Relaxed structures: Ba2AuIn4Ge3

One point defect at a time was put into Ba2AuIn4Ge3: Ge vacancy (4-fold site); Ba vacancy; In-on-Ba antisite. The perfect cell has 30 atoms. Its lattice was held, and the atoms relaxed.

A neutral Ge vacancy (4-fold site) in Ba2AuIn4Ge3 (P-4m2), 30-atom cell, relaxed in r2SCAN:
{"group": "C222", "cell": {"a": 7.031, "b": 21.092, "c": 10.901}, "sites": [["Au", "2a", 0, 0, 0], ["Au", "4g", 0, 0.3358, 0], ["Ba", "4k", 0.25, 0.25, 0.7616], ["Ba", "8l", 0.2444, 0.0841, 0.2392], ["Ge", "4g", 0, 0.1675, 0], ["Ge", "4k", 0.25, 0.25, 0.3701], ["Ge", "8l", 0.2492, 0.4163, 0.6321], ["In", "2c", 0, 0.5, 0.5], ["In", "2d", 0, 0, 0.5], ["In", "4h", 0, 0.1661, 0.5], ["In", "4h", 0, 0.3341, 0.5], ["In", "4k", 0.25, 0.25, 0.1174], ["In", "8l", 0.2435, 0.4196, 0.8886]]}

A neutral Ge vacancy (4-fold site) in Ba2AuIn4Ge3 (P-4m2), 30-atom cell, relaxed in PBEsol (doubtful: it relaxed to a cell whose proportions differ from the given one's by over 8%):
{"group": "C222", "cell": {"a": 6.954, "b": 20.865, "c": 10.798}, "sites": [["Au", "2a", 0, 0, 0], ["Au", "4g", 0, 0.3338, 0], ["Ba", "4k", 0.25, 0.25, 0.7637], ["Ba", "8l", 0.238, 0.0852, 0.2426], ["Ge", "4g", 0, 0.1626, 0], ["Ge", "4k", 0.25, 0.25, 0.3692], ["Ge", "8l", 0.2483, 0.4167, 0.6363], ["In", "2c", 0, 0.5, 0.5], ["In", "2d", 0, 0, 0.5], ["In", "4h", 0, 0.1664, 0.5], ["In", "4h", 0, 0.3345, 0.5], ["In", "4k", 0.25, 0.25, 0.1164], ["In", "8l", 0.2261, 0.4245, 0.8923]]}

A neutral Ba vacancy in Ba2AuIn4Ge3 (P-4m2), 30-atom cell, relaxed in r2SCAN:
29
Lattice="4.9714 4.9714 0 0 0 10.9007 9.9428 -4.9714 0" pbc="T T T"
Ge 12.332 -2.57 0.003
Ge 7.457 -2.486 0.045
Ge 7.553 2.57 0.003
Au 9.943 0 0.109
In 12.519 -0.117 1.31
In 7.367 0.117 1.31
In 2.486 0 1.358
Ba 9.918 -2.468 2.649
Ba 9.967 2.468 2.649
Ge 2.486 0 4.047
Ge 7.482 -0.03 4.051
Ge 12.403 0.03 4.051
In 4.98 0.102 5.362
In 2.572 2.492 5.369
In 7.371 2.48 5.369
In 4.963 4.869 5.362
In 7.457 -2.486 5.51
In 9.943 0 5.512
Ge 9.978 -2.54 6.814
Ge 4.936 -2.432 6.814
Ge 4.971 2.486 6.959
Ba 2.486 0 8.24
Ba 12.481 -0.054 8.294
Ba 7.405 0.054 8.294
In 9.892 -2.384 9.544
In 9.993 2.384 9.544
In 4.971 2.486 9.786
Au 9.976 -4.861 10.828
Au 4.939 -0.111 10.828

A neutral Ba vacancy in Ba2AuIn4Ge3 (P-4m2), 30-atom cell, relaxed in PBEsol (doubtful: it relaxed to a cell whose proportions differ from the given one's by over 8%):
29
Lattice="4.9172 4.9172 0 0 0 10.7979 9.8355 -4.9184 0" pbc="T T T"
Ge 7.377 -2.459 0.07
Au 9.835 -0.001 0.111
In 12.403 -0.147 1.282
In 7.267 0.145 1.282
In 2.459 0 1.379
Ba 9.801 -2.436 2.638
Ba 9.869 2.434 2.638
Ge 2.459 0 4.032
Ge 7.406 -0.035 3.994
Ge 12.264 0.033 3.994
In 4.937 0.111 5.319
In 7.283 2.443 5.326
In 2.551 2.474 5.326
In 4.898 4.806 5.319
In 7.377 -2.459 5.464
In 9.835 -0.001 5.464
Ge 9.882 -2.527 6.733
Ge 4.872 -2.392 6.733
Ge 4.917 2.458 6.942
Ba 2.459 0 8.145
Ba 12.359 -0.077 8.214
Ba 7.312 0.076 8.214
In 9.738 -2.336 9.414
In 9.932 2.334 9.414
In 4.917 2.458 9.75
Au 9.894 -4.772 10.725
Au 4.859 -0.147 10.725
Ge 12.135 -2.577 10.774
Ge 7.536 2.575 10.774

A neutral In-on-Ba antisite in Ba2AuIn4Ge3 (P-4m2), 30-atom cell, relaxed in r2SCAN:
30
Lattice="4.9714 4.9714 0 0 0 10.9007 9.9428 -4.9714 0" pbc="T T T"
Au 4.964 0.048 0.044
Au 9.943 0 0.015
Ge 2.473 2.423 0.018
Ge 7.469 2.548 0.018
Au 4.979 4.924 0.044
Ge 7.457 -2.486 0.073
In 12.44 -0.067 1.328
In 7.446 0.067 1.328
In 2.486 0 1.375
In 4.971 2.486 2.195
Ba 4.991 -2.485 2.636
Ba 9.923 -2.487 2.636
Ge 7.513 -0.053 4.074
Ge 2.486 0 4.075
Ge 12.373 0.053 4.074
In 4.993 0.08 5.356
In 2.566 2.499 5.355
In 7.377 2.472 5.355
In 4.95 4.891 5.356
In 7.457 -2.486 5.53
In 9.943 0 5.549
Ge 9.966 -2.547 6.865
Ge 4.948 -2.424 6.865
Ge 4.971 2.486 6.881
Ba 2.486 0 8.243
Ba 7.466 0.029 8.331
Ba 12.419 -0.029 8.331
In 5.001 -2.468 9.628
In 9.913 -2.504 9.628
In 4.971 2.486 9.599

A neutral In-on-Ba antisite in Ba2AuIn4Ge3 (P-4m2), 30-atom cell, relaxed in PBEsol (doubtful: it relaxed to a cell whose proportions differ from the given one's by over 8%):
30
Lattice="4.9172 4.9172 0 0 0 10.7979 9.8355 -4.9184 0" pbc="T T T"
Au 4.896 0.026 0.034
Au 9.835 -0.001 0.018
Ge 2.436 2.384 0.015
Ge 7.399 2.533 0.015
Au 4.939 4.891 0.034
Ge 7.377 -2.459 0.077
In 12.317 -0.078 1.311
In 7.354 0.077 1.311
In 2.459 0 1.383
In 4.917 2.458 2.24
Ba 4.94 -2.466 2.616
Ba 9.813 -2.453 2.616
Ge 7.435 -0.06 4.019
Ge 2.459 0 4.042
Ge 12.235 0.058 4.019
In 4.945 0.079 5.304
In 7.295 2.437 5.301
In 2.54 2.48 5.301
In 4.89 4.838 5.304
In 7.377 -2.459 5.484
In 9.835 -0.001 5.5
Ge 9.872 -2.526 6.794
Ge 4.881 -2.393 6.794
Ge 4.917 2.458 6.833
Ba 2.459 0 8.154
Ba 7.377 0.033 8.252
Ba 12.293 -0.035 8.252
In 4.954 -2.45 9.516
In 9.799 -2.469 9.516
In 4.917 2.458 9.521
